Relaxed structures: NiB

Biaxial strain was applied to NiB in the (0001) plane. Positive strain is tensile. The atoms and the rest of the lattice relaxed, so that the only stress is the imposed one.

NiB (P63/mmc), relaxed in RPBE (Quantum ESPRESSO):
{"group": "P6_3/mmc", "cell": {"a": 3.438, "c": 3.419}, "sites": [["B", "2a", 0, 0, 0], ["Ni", "2c", "1/3", "2/3", 0.25]]}

NiB (P63/mmc), relaxed in PBE (SIESTA):
{"group": "P6_3/mmc", "cell": {"a": 3.383, "c": 3.471}, "sites": [["B", "2a", 0, 0, 0], ["Ni", "2c", "1/3", "2/3", 0.25]]}

NiB (P63/mmc), +1% biaxial strain in the (0001) plane, relaxed in PBEsol (VASP):
{"group": "P6_3/mmc", "cell": {"a": 3.376, "c": 3.405}, "sites": [["B", "2a", 0, 0, 0], ["Ni", "2c", "1/3", "2/3", 0.25]]}

NiB (P63/mmc), +1% biaxial strain in the (0001) plane, relaxed in RPBE (Quantum ESPRESSO):
{"group": "P6_3/mmc", "cell": {"a": 3.473, "c": 3.383}, "sites": [["B", "2a", 0, 0, 0], ["Ni", "2c", "1/3", "2/3", 0.25]]}

NiB (P63/mmc), +2% biaxial strain in the (0001) plane, relaxed in PBEsol (VASP):
{"group": "P6_3/mmc", "cell": {"a": 3.41, "c": 3.368}, "sites": [["B", "2a", 0, 0, 0], ["Ni", "2c", "1/3", "2/3", 0.25]]}

NiB (P63/mmc), +2% biaxial strain in the (0001) plane, relaxed in RPBE (Quantum ESPRESSO):
{"group": "P6_3/mmc", "cell": {"a": 3.507, "c": 3.353}, "sites": [["B", "2a", 0, 0, 0], ["Ni", "2c", "1/3", "2/3", 0.25]]}

NiB (P63/mmc), +3% biaxial strain in the (0001) plane, relaxed in PBEsol (VASP):
{"group": "P6_3/mmc", "cell": {"a": 3.443, "c": 3.339}, "sites": [["B", "2a", 0, 0, 0], ["Ni", "2c", "1/3", "2/3", 0.25]]}

NiB (P63/mmc), +3% biaxial strain in the (0001) plane, relaxed in RPBE (Quantum ESPRESSO):
{"group": "P6_3/mmc", "cell": {"a": 3.541, "c": 3.328}, "sites": [["B", "2a", 0, 0, 0], ["Ni", "2c", "1/3", "2/3", 0.25]]}

NiB (P63/mmc), +3% biaxial strain in the (0001) plane, relaxed in r2SCAN (VASP):
{"group": "P6_3/mmc", "cell": {"a": 3.45, "c": 3.351}, "sites": [["B", "2a", 0, 0, 0], ["Ni", "2c", "1/3", "2/3", 0.25]]}

NiB (P63/mmc), +3% biaxial strain in the (0001) plane, relaxed in PBE (SIESTA):
{"group": "P6_3/mmc", "cell": {"a": 3.485, "c": 3.363}, "sites": [["B", "2a", 0, 0, 0], ["Ni", "2c", "1/3", "2/3", 0.25]]}

NiB (P63/mmc), +3% biaxial strain in the (0001) plane, other dimensions held, relaxed in PBEsol (VASP):
{"group": "P6_3/mmc", "cell": {"a": 3.443, "c": 3.444}, "sites": [["B", "2a", 0, 0, 0], ["Ni", "2c", "1/3", "2/3", 0.25]]}

NiB (P63/mmc), +3% biaxial strain in the (0001) plane, other dimensions held, relaxed in RPBE (Quantum ESPRESSO):
{"group": "P6_3/mmc", "cell": {"a": 3.541, "c": 3.419}, "sites": [["B", "2a", 0, 0, 0], ["Ni", "2c", "1/3", "2/3", 0.25]]}
